Relaxed structures: Zr2InS4

In Zr2InS4, every In atom was replaced by Li or Ga. Each began in the structure of Zr2InS4, and the atoms and the lattice relaxed within its symmetry.

Zr2InS4 (P2/m), relaxed in SG4 (VASP):
{"group": "P2/m", "cell": {"a": 6.18, "b": 3.551, "c": 7.709, "beta": 92.46}, "sites": [["In", "1a", 0, 0, 0], ["S", "2m", 0.3224, 0, 0.3023], ["S", "2n", 0.1771, 0.5, 0.6994], ["Zr", "1c", 0, 0, 0.5], ["Zr", "1h", 0.5, 0.5, 0.5]]}

Zr2InS4 (P2/m), relaxed in optB86b-vdW (VASP):
{"group": "P2/m", "cell": {"a": 6.237, "b": 3.602, "c": 7.782, "beta": 91.87}, "sites": [["In", "1a", 0, 0, 0], ["S", "2m", 0.3262, 0, 0.3039], ["S", "2n", 0.1747, 0.5, 0.6969], ["Zr", "1c", 0, 0, 0.5], ["Zr", "1h", 0.5, 0.5, 0.5]]}

Zr2InS4 (P2/m), relaxed in HSE06 (our DFT code):
{"group": "P2/m", "cell": {"a": 6.288, "b": 3.61, "c": 7.946, "beta": 92.41}, "sites": [["In", "1a", 0, 0, 0], ["S", "2m", 0.3224, 0, 0.3114], ["S", "2n", 0.1769, 0.5, 0.6902], ["Zr", "1c", 0, 0, 0.5], ["Zr", "1h", 0.5, 0.5, 0.5]]}

Zr2LiS4 (P2/m), relaxed in PBEsol (our DFT code):
{"group": "P2/m", "cell": {"a": 6.162, "b": 3.563, "c": 6.279, "beta": 90.24}, "sites": [["Li", "1a", 0, 0, 0], ["S", "2m", 0.3319, 0, 0.2584], ["S", "2n", 0.167, 0.5, 0.7473], ["Zr", "1c", 0, 0, 0.5], ["Zr", "1h", 0.5, 0.5, 0.5]]}

Zr2LiS4 (P2/m), relaxed in r2SCAN (our DFT code):
{"group": "P2/m", "cell": {"a": 6.265, "b": 3.623, "c": 6.37, "beta": 90.12}, "sites": [["Li", "1a", 0, 0, 0], ["S", "2m", 0.3315, 0, 0.264], ["S", "2n", 0.1656, 0.5, 0.7426], ["Zr", "1c", 0, 0, 0.5], ["Zr", "1h", 0.5, 0.5, 0.5]]}

Zr2LiS4 (P2/m), relaxed in HSE06 (our DFT code):
{"group": "P2/m", "cell": {"a": 6.234, "b": 3.599, "c": 6.394, "beta": 90.04}, "sites": [["Li", "1a", 0, 0, 0], ["S", "2m", 0.3313, 0, 0.2652], ["S", "2n", 0.1658, 0.5, 0.7419], ["Zr", "1c", 0, 0, 0.5], ["Zr", "1h", 0.5, 0.5, 0.5]]}

Zr2GaS4 (P2/m), relaxed in SG4 (VASP):
{"group": "P2/m", "cell": {"a": 6.157, "b": 3.546, "c": 7.229, "beta": 92.01}, "sites": [["Ga", "1a", 0, 0, 0], ["S", "2m", 0.3241, 0, 0.2888], ["S", "2n", 0.1743, 0.5, 0.7143], ["Zr", "1c", 0, 0, 0.5], ["Zr", "1h", 0.5, 0.5, 0.5]]}

Zr2GaS4 (P2/m), relaxed in optB86b-vdW (VASP):
{"group": "P2/m", "cell": {"a": 6.225, "b": 3.599, "c": 7.308, "beta": 91.44}, "sites": [["Ga", "1a", 0, 0, 0], ["S", "2m", 0.3279, 0, 0.291], ["S", "2n", 0.1725, 0.5, 0.7109], ["Zr", "1c", 0, 0, 0.5], ["Zr", "1h", 0.5, 0.5, 0.5]]}

Zr2GaS4 (P2/m), relaxed in r2SCAN (our DFT code):
{"group": "P2/m", "cell": {"a": 6.295, "b": 3.635, "c": 7.388, "beta": 91.91}, "sites": [["Ga", "1a", 0, 0, 0], ["S", "2m", 0.3251, 0, 0.2968], ["S", "2n", 0.1736, 0.5, 0.7059], ["Zr", "1c", 0, 0, 0.5], ["Zr", "1h", 0.5, 0.5, 0.5]]}

Zr2GaS4 (P2/m), relaxed in HSE06 (our DFT code):
{"group": "P2/m", "cell": {"a": 6.269, "b": 3.609, "c": 7.479, "beta": 91.65}, "sites": [["Ga", "1a", 0, 0, 0], ["S", "2m", 0.3254, 0, 0.2996], ["S", "2n", 0.1731, 0.5, 0.7035], ["Zr", "1c", 0, 0, 0.5], ["Zr", "1h", 0.5, 0.5, 0.5]]}

Zr2LiS4 (P2/m), held on the lattice of Zr2InS4, relaxed in PBEsol (our DFT code):
{"group": "P2/m", "cell": {"a": 6.198, "b": 3.566, "c": 7.71, "beta": 92.39}, "sites": [["Li", "1a", 0, 0, 0], ["S", "2m", 0.3207, 0, 0.3018], ["S", "2n", 0.1749, 0.5, 0.7038], ["Zr", "1c", 0, 0, 0.5], ["Zr", "1h", 0.5, 0.5, 0.5]]}

Zr2LiS4 (P2/m), held on the lattice of Zr2InS4, relaxed in r2SCAN (our DFT code):
{"group": "P2/m", "cell": {"a": 6.311, "b": 3.634, "c": 7.868, "beta": 92.47}, "sites": [["Li", "1a", 0, 0, 0], ["S", "2m", 0.3203, 0, 0.3074], ["S", "2n", 0.1746, 0.5, 0.6982], ["Zr", "1c", 0, 0, 0.5], ["Zr", "1h", 0.5, 0.5, 0.5]]}

Zr2LiS4 (P2/m), held on the lattice of Zr2InS4, relaxed in HSE06 (our DFT code):
{"group": "P2/m", "cell": {"a": 6.288, "b": 3.61, "c": 7.945, "beta": 92.4}, "sites": [["Li", "1a", 0, 0, 0], ["S", "2m", 0.3207, 0, 0.3094], ["S", "2n", 0.1741, 0.5, 0.696], ["Zr", "1c", 0, 0, 0.5], ["Zr", "1h", 0.5, 0.5, 0.5]]}
